Triclinic C14H12N2Se4 from first principles

C14H12N2Se4 was modelled from C14H12N2O4 (P-1) by replacing O by Se.

The DFT code relaxed the cell in r2SCAN+D3(BJ), with the DFT code's soft PAW datasets, plane waves to 500 eV, Gaussian smearing of 0.1 eV. A copy was also relaxed with rVV10.

Computing times, on virtual CPUs of a shared AMD EPYC server
Method | k-points | One run
r2SCAN+D3(BJ) | 8×4×4 | 2.3 min on 2 CPUs
rVV10 | 8×4×4 | 84 s on 2 CPUs
r2SCAN+D4 | 8×4×4 | 1.8 min on 2 CPUs
HSEsol | 8×4×4 | 6.5 min on 8 CPUs
HSE06+D3(BJ) | 8×4×4 | 1.9 min on 8 CPUs
One run is the wall time to compute the 32-atom cell from scratch, at fixed geometry with those k-points, plus any analysis of its bands, orbitals and charges, which differs between methods.

An atom moved by 1.3 Å as the cell relaxed, so its bonds may not be those that it was built with. The cell's proportions changed by 69% as it relaxed. The formation energy's elemental references include diamond-cubic C. The density of states is a broadened average over interpolated bands, and can be 20% or more from the value at the Fermi level itself.

The crystal is triclinic, P-1 (No. 2), with a = 3.148 Å, b = 9.327 Å, c = 12.669 Å, α = 69.5°, β = 87.6°, γ = 87.4°. Its sites are H 2i (0.871, 0.248, 0.1709), 2i (0.061, 0.009, 0.6852), 2i (0.030, 0.210, 0.5630), 2i (0.042, 0.541, 0.5936), 2i (0.138, 0.537, 0.7759), 2i (0.464, 0.036, 0.1096); C 2i (0.907, 0.231, 0.2593), 2i (0.945, 0.089, 0.3410), 2i (0.016, 0.926, 0.5444), 2i (0.007, 0.789, 0.5217), 2i (0.045, 0.650, 0.6061), 2i (0.531, 0.807, 0.1156), 2i (0.502, 0.036, 0.9415); N 2i (0.089, 0.641, 0.7139); Se 2i (0.582, 0.662, 0.0439), 2i (0.489, 0.266, 0.7266).

Property | Method and value
Formation energy (eV/atom) | r2SCAN+D3(BJ) gives 0.049, rVV10 gives 0.022
Volume per atom (Å³) | r2SCAN+D3(BJ) gives 10.87, rVV10 gives 11.15
Density of states within 0.4 eV of E_F (states/eV per atom) | r2SCAN+D3(BJ) gives 0.09, rVV10 gives 0.11

It has no band gap in r2SCAN+D3(BJ), and the states at the Fermi level are mainly C p and Se p. It has none in HSEsol or HSE06+D3(BJ) either.

In r2SCAN+D3(BJ) it is unstable against its elements.